Hexagonal LaSeH from first principles

LaSeH was built from LuTeH (P-6m2; itself a constructed crystal) by replacing Te by Se, then replacing Lu by La.

VASP relaxed the cell in HSE06, with PBE PAW potentials (H, Se, La), a 520 eV cutoff, Gaussian smearing of 0.02 eV, 25% exact exchange screened at 0.2 1/Å, and energies, forces and stresses corrected to twice the k-points along each axis by r2SCAN's change. That geometry also served for G0W0@r2SCAN (VASP). A copy was also relaxed with r2SCAN (VASP).

Computing times, on virtual CPUs of a shared Intel Xeon server
Method | k-points | One run
HSE06 (VASP) | 4×4×4 | 3.6 min on 1 CPU
r2SCAN (VASP) | 8×8×7 | 43 s on 1 CPU
SCAN (VASP) | 8×8×7 | 80 s on 1 CPU
HSEsol (VASP) | 5×5×4 | 1.7 min on 2 CPUs
G0W0@r2SCAN (VASP) | 5×5×5 | 9.3 min on 16 CPUs
evGW0@PBEsol (VASP) | 5×5×5 | 31 min on 16 CPUs
HSE06+BSE (VASP) | 9×9×7 | 15 min on 16 CPUs
One run is the wall time to compute the 3-atom cell from scratch, at fixed geometry with those k-points, plus any analysis of its bands, orbitals and charges, which differs between methods. Semilocal runs correct the energies, forces and stresses of HSE06 (VASP) for a coarse k-mesh, and a single run's time leaves them out. The time of a method with +BSE in its name includes its semilocal bands and screening, but not the run whose gap it borrows.

The G0W0@r2SCAN gap is rough, as its basis and k-mesh aren't fully converged. Optical values are for the mean permittivity over polarisations, from direct transitions, broadened by 0.1 eV or more, and lack excitons, local fields and phonons. They have a k-mesh of their own (22×22×18), which can leave them a few per cent off. For G0W0@r2SCAN they come from the transitions of r2SCAN, all moved by the difference between the direct gaps, which can jump by a few tenths of an eV where that gap changes its k-point or its bands. For HSE06 they come from its own bands, often on a coarser mesh. The onset of absorption is not the band gap. In tests on known crystals, it was typically 23% too low in PBEsol and 8% too low in r2SCAN, but 9% too high with the hybrid HSE06. The HSE06 k-mesh is coarse, which can put its gap about 0.05 eV off. A review of the runs doubts the onset of strong absorption (10 per μm) and refractive index at 589 nm from G0W0@r2SCAN (VASP) and evGW0@PBEsol (VASP), as the result may have an error that comes from the set-up or the analysis.

Method | Band gap (eV) | Formation energy (eV/atom) | Volume per atom (Å³) | Onset of strong absorption (10 per μm), in eV
HSE06 | 2.68 | −1.719 | 19.69 | 3.79
G0W0@r2SCAN | 3.20 | n/a | n/a | 4.27
r2SCAN | 2.33 | −1.751 | 19.94 | 3.29

In HSE06 the gap is indirect; the valence edge is mainly Se p and H s. The self-consistent evGW0@PBEsol in the program VASP gives a band gap of 3.29 eV. Excitons were added by the Bethe-Salpeter equation (HSE06+BSE, in VASP), on r2SCAN bands moved rigidly to the gap of HSE06. The equation's k-mesh and limited bands can put its refractive index 5% off, or 10% near the absorption edge. HSE06's gap is often 1 to 3 eV too narrow in a wide-gap crystal, and about 1 eV in a thin film, which puts the excitons too low by as much, and an index up to 15% too high. In HSE06+BSE, the mean refractive index at 589 nm is 3.02.

A sample of this composition has been made, with a cell that fits P63/mmc (quoted by Wikipedia (n.d.)).

At 0 K, PBEsol in the program VASP finds no imaginary vibration at the zone centre.

The crystal is hexagonal (P-6m2). Its primitive cell in JSON:
{"lattice_angstrom": [[4.0772, 0.0, 0.0], [-2.0386, 3.531, 0.0], [0.0, 0.0, 4.1032]], "species": ["H", "Se", "La"], "fractional": [[0.3333, 0.6667, 0.0], [0.6667, 0.3333, 0.5], [0.0, 0.0, 0.0]]}